Relaxed structures: Sc3S4

The amount of P in Sc3S4 was varied, by putting it in place of one S atom (4-fold site) in cells of 28, 14 and 7 atoms. In each cell the atoms and the lattice relaxed.

Sc3S4 (Cmmm), relaxed in BEEF-vdW (VASP):
{"group": "Cmmm", "cell": {"a": 7.443, "b": 10.279, "c": 3.695}, "sites": [["S", "4h", 0.2423, 0, 0.5], ["S", "4i", 0, 0.2531, 0], ["Sc", "2a", 0, 0, 0], ["Sc", "4f", 0.25, 0.25, 0.5]]}

Sc3S4 (Cmmm), relaxed in LDA (GPAW):
{"group": "Cmmm", "cell": {"a": 7.214, "b": 10.013, "c": 3.592}, "sites": [["S", "4h", 0.2474, 0, 0.5], ["S", "4i", 0, 0.2551, 0], ["Sc", "2a", 0, 0, 0], ["Sc", "4f", 0.25, 0.25, 0.5]]}

Sc3S4 (Cmmm), relaxed in WC (SIESTA):
{"group": "Cmmm", "cell": {"a": 7.302, "b": 10.106, "c": 3.632}, "sites": [["S", "4h", 0.2466, 0, 0.5], ["S", "4i", 0, 0.2555, 0], ["Sc", "2a", 0, 0, 0], ["Sc", "4f", 0.25, 0.25, 0.5]]}

P substituting for S (4-fold site) in Sc3S4 (Cmmm), 6.25% P, relaxed in r2SCAN (VASP):
{"group": "Imm2", "cell": {"a": 10.254, "b": 14.786, "c": 7.434}, "sites": [["P", "2b", 0, 0.5, 0.75], ["S", "2a", 0, 0, 0.2409], ["S", "2a", 0, 0, 0.7592], ["S", "2b", 0, 0.5, 0.244], ["S", "4d", 0, 0.2489, 0.7588], ["S", "4d", 0, 0.2502, 0.2413], ["S", "8e", 0.2464, 0.1254, 0.5017], ["S", "8e", 0.2477, 0.3744, 0.4994], ["Sc", "4c", 0.2459, 0.5, 0.7517], ["Sc", "4c", 0.2494, 0.5, 0.2508], ["Sc", "4d", 0, 0.1248, 0.0019], ["Sc", "4d", 0, 0.3775, 0.9959], ["Sc", "8e", 0.25, 0.2502, 0.2501]]}

P substituting for S (4-fold site) in Sc3S4 (Cmmm), 6.25% P, relaxed in PBEsol (VASP):
{"group": "Imm2", "cell": {"a": 10.124, "b": 14.57, "c": 7.327}, "sites": [["P", "2b", 0, 0.5, 0.7453], ["S", "2a", 0, 0, 0.2446], ["S", "2a", 0, 0, 0.756], ["S", "2b", 0, 0.5, 0.2475], ["S", "4d", 0, 0.2491, 0.7554], ["S", "4d", 0, 0.2505, 0.2444], ["S", "8e", 0.2447, 0.1254, 0.5016], ["S", "8e", 0.2458, 0.3745, 0.4997], ["Sc", "4c", 0.2472, 0.5, 0.7517], ["Sc", "4c", 0.2495, 0.5, 0.2509], ["Sc", "4d", 0, 0.1249, 0.0018], ["Sc", "4d", 0, 0.3775, 0.9961], ["Sc", "8e", 0.2499, 0.2497, 0.7502]]}

P substituting for S (4-fold site) in Sc3S4 (Cmmm), 6.25% P, relaxed in BEEF-vdW (VASP):
{"group": "Imm2", "cell": {"a": 10.277, "b": 14.828, "c": 7.465}, "sites": [["P", "2b", 0, 0.5, 0.7498], ["S", "2a", 0, 0, 0.2405], ["S", "2a", 0, 0, 0.7596], ["S", "2b", 0, 0.5, 0.2436], ["S", "4d", 0, 0.249, 0.7592], ["S", "4d", 0, 0.2502, 0.241], ["S", "8e", 0.2464, 0.1254, 0.5016], ["S", "8e", 0.2475, 0.3744, 0.4994], ["Sc", "4c", 0.2456, 0.5, 0.7523], ["Sc", "4c", 0.2494, 0.5, 0.2508], ["Sc", "4d", 0, 0.1247, 0.0022], ["Sc", "4d", 0, 0.3777, 0.9956], ["Sc", "8e", 0.25, 0.2504, 0.25]]}

P substituting for S (4-fold site) in Sc3S4 (Cmmm), 6.25% P, relaxed in WC (SIESTA):
{"group": "Imm2", "cell": {"a": 10.111, "b": 14.567, "c": 7.319}, "sites": [["P", "2b", 0, 0.5, 0.7442], ["S", "2a", 0, 0, 0.2452], ["S", "2a", 0, 0, 0.7554], ["S", "2b", 0, 0.5, 0.2482], ["S", "4d", 0, 0.2491, 0.7547], ["S", "4d", 0, 0.2505, 0.2451], ["S", "8e", 0.244, 0.1254, 0.5017], ["S", "8e", 0.2453, 0.3745, 0.4997], ["Sc", "4c", 0.2473, 0.5, 0.7517], ["Sc", "4c", 0.2494, 0.5, 0.2509], ["Sc", "4d", 0, 0.1249, 0.002], ["Sc", "4d", 0, 0.3774, 0.9959], ["Sc", "8e", 0.2499, 0.2497, 0.7503]]}

P substituting for S (4-fold site) in Sc3S4 (Cmmm), 12.5% P, relaxed in r2SCAN (VASP):
14
Lattice="3.7322 -5.124 3.7073 3.7322 5.124 3.7073 -3.7322 -5.124 3.7073" pbc="T T T"
Sc 0.014 0 0.026
Sc 1.854 -2.524 1.854
P 1.84 0 1.854
Sc 1.854 2.524 1.854
S -0.007 -2.594 3.706
S 3.725 -2.53 3.709
Sc 0.014 0 3.682
S 3.725 2.53 3.709
S 1.912 -5.124 5.561
Sc 1.859 -2.561 5.561
S 1.794 0 5.561
S 3.725 -2.53 7.413
S 1.955 -5.124 9.268
Sc 5.591 -2.563 9.268

P substituting for S (4-fold site) in Sc3S4 (Cmmm), 12.5% P, relaxed in PBEsol (VASP):
14
Lattice="3.6771 -5.0628 3.652 3.6771 5.0628 3.652 -3.6771 -5.0628 3.652" pbc="T T T"
Sc 0.014 0 0.025
Sc 1.825 -2.505 1.826
Sc 1.825 2.505 1.826
Sc 0.014 0 3.627
S -0.009 -2.581 3.651
S 3.669 -2.482 3.653
S 3.669 2.482 3.653
Sc 1.832 -7.595 5.478
P -1.829 -5.063 5.478
S 1.857 -5.063 5.478
Sc 1.832 -2.531 5.478
S 1.792 0 5.478
S 3.669 -2.482 7.303
S 1.903 -5.063 9.13

P substituting for S (4-fold site) in Sc3S4 (Cmmm), 12.5% P, relaxed in BEEF-vdW (VASP):
14
Lattice="3.7476 -5.1349 3.7179 3.7476 5.1349 3.7179 -3.7476 -5.1349 3.7179" pbc="T T T"
Sc 0.015 0 0.027
Sc 1.858 -2.528 1.859
P 1.849 0 1.859
Sc 1.858 2.528 1.859
S -0.008 -2.602 3.716
S 3.74 -2.533 3.72
Sc 0.015 0 3.691
S 3.74 2.533 3.72
S 1.922 -5.135 5.577
Sc 1.867 -2.566 5.577
S 1.801 0 5.577
S 3.74 -2.533 7.434
S 1.967 -5.135 9.295
Sc 5.615 -2.569 9.295

P substituting for S (4-fold site) in Sc3S4 (Cmmm), 12.5% P, relaxed in WC (SIESTA):
14
Lattice="3.6727 -5.0574 3.6507 3.6727 5.0574 3.6507 -3.6727 -5.0574 3.6507" pbc="T T T"
Sc 0.014 0 0.024
Sc 1.823 -2.503 1.825
Sc 1.823 2.503 1.825
S -0.009 -2.584 3.65
Sc 0.014 0 3.627
S 3.664 -2.474 3.652
S 3.664 2.474 3.652
Sc 1.829 -7.586 5.476
P -1.818 -5.057 5.476
S 1.849 -5.057 5.476
Sc 1.829 -2.528 5.476
S 1.795 0 5.476
S 3.664 -2.474 7.3
S 1.896 -5.057 9.127

P substituting for S (4-fold site) in Sc3S4 (Cmmm), 25% P, relaxed in r2SCAN (VASP):
7
Lattice="0 0 3.7232 3.7672 -5.1225 0 3.7672 5.1225 0" pbc="T T T"
S 3.757 -2.526 0
Sc 0.005 0 0
S 3.757 2.526 0
Sc 1.867 -2.516 1.862
P 1.85 0 1.862
S 5.731 0 1.862
Sc 1.867 2.516 1.862

P substituting for S (4-fold site) in Sc3S4 (Cmmm), 25% P, relaxed in PBEsol (VASP):
7
Lattice="0 0 3.6293 3.7081 -5.0918 0 3.7081 5.0918 0" pbc="T T T"
S 3.691 -2.509 0
Sc 7.415 0 0
S 3.691 2.509 0
Sc 5.541 -2.573 1.815
P 1.882 0 1.815
S 5.61 0 1.815
Sc 5.541 2.573 1.815

P substituting for S (4-fold site) in Sc3S4 (Cmmm), 25% P, relaxed in BEEF-vdW (VASP):
7
Lattice="0 0 3.7294 3.781 -5.138 0 3.781 5.138 0" pbc="T T T"
S 3.772 -2.534 0
Sc 0.003 0 0
S 3.772 2.534 0
Sc 1.872 -2.521 1.865
P 1.861 0 1.865
S 5.754 0 1.865
Sc 1.872 2.521 1.865

P substituting for S (4-fold site) in Sc3S4 (Cmmm), 25% P, relaxed in LDA (GPAW):
7
Lattice="0 0 3.5779 3.6559 -5.0505 0 3.6559 5.0505 0" pbc="T T T"
S 3.639 -2.492 0
Sc 7.308 0 0
S 3.639 2.492 0
Sc 5.462 -2.544 1.789
P 1.875 0 1.789
S 5.517 0 1.789
Sc 5.462 2.544 1.789

P substituting for S (4-fold site) in Sc3S4 (Cmmm), 25% P, relaxed in WC (SIESTA):
7
Lattice="0 0 3.6254 3.7015 -5.0906 0 3.7015 5.0906 0" pbc="T T T"
S 3.684 -2.506 0
Sc 7.399 0 0
S 3.684 2.506 0
Sc 5.53 -2.572 1.813
P 1.894 0 1.813
S 5.593 0 1.813
Sc 5.53 2.572 1.813
